Sn4S7Te (R3m)

The starting structure is that of SnS2 (Fd-3m), with 1/8 of the S replaced by Te in one ordered arrangement.

We optimised the atoms and lattice with plane-wave PBEsol in GPAW, keeping the symmetry. We then ran the hybrid HSE06 (VASP) on the result. For comparison we relaxed it with the machine-learned potential SevenNet-l3i5 and LDA (VASP).

Computing times, on virtual CPUs of a shared server
Method | k-points | One run
PBEsol (GPAW) | 4×4×4 | 2.6 min on 2 CPUs
LDA (VASP) | 4×4×4 | not given
HSE06 (VASP) | 2×2×2 | not given
SevenNet-l3i5 | n/a | under 1 s on 1 CPU
One run is the wall time to compute the 12-atom cell from scratch, at fixed geometry with those k-points, plus any analysis of its bands, orbitals and charges, which differs between methods.

Spin-orbit coupling is left out of the properties listed below, though the crystal holds Te. The formation energy's elemental references include the S8 molecule.

The crystal is trigonal (R3m). Its primitive cell in POSCAR format:
Sn4S7Te
1.0
0 -4.3331 5.9603
3.7526 2.1665 5.9603
-3.7526 2.1665 5.9603
S Sn Te
7 4 1
Direct
0.8608 0.3769 0.3769
0.3769 0.3769 0.8608
0.3755 0.3755 0.3755
0.3769 0.8608 0.3769
0.3879 0.8674 0.8674
0.8674 0.8674 0.3879
0.8674 0.3879 0.8674
0.1273 0.6218 0.6218
0.6218 0.6218 0.1273
0.6223 0.6223 0.6223
0.6218 0.1273 0.6218
0.8939 0.8939 0.8939

At 0 K, SevenNet-l3i5 finds no imaginary vibration at the zone centre.

Property | Method and value
Band gap (eV) | PBEsol gives 0.24, HSE06 gives 0.93, LDA gives 0.14
Formation energy (eV/atom) | PBEsol gives −0.388, SevenNet-l3i5 gives −0.326, LDA gives −0.450
Volume per atom (Å³) | PBEsol gives 24.23, SevenNet-l3i5 gives 25.74, LDA gives 23.70
Bulk modulus (GPa) | SevenNet-l3i5 gives 32

The PBEsol gap is so narrow that the bands may be crossed or inverted.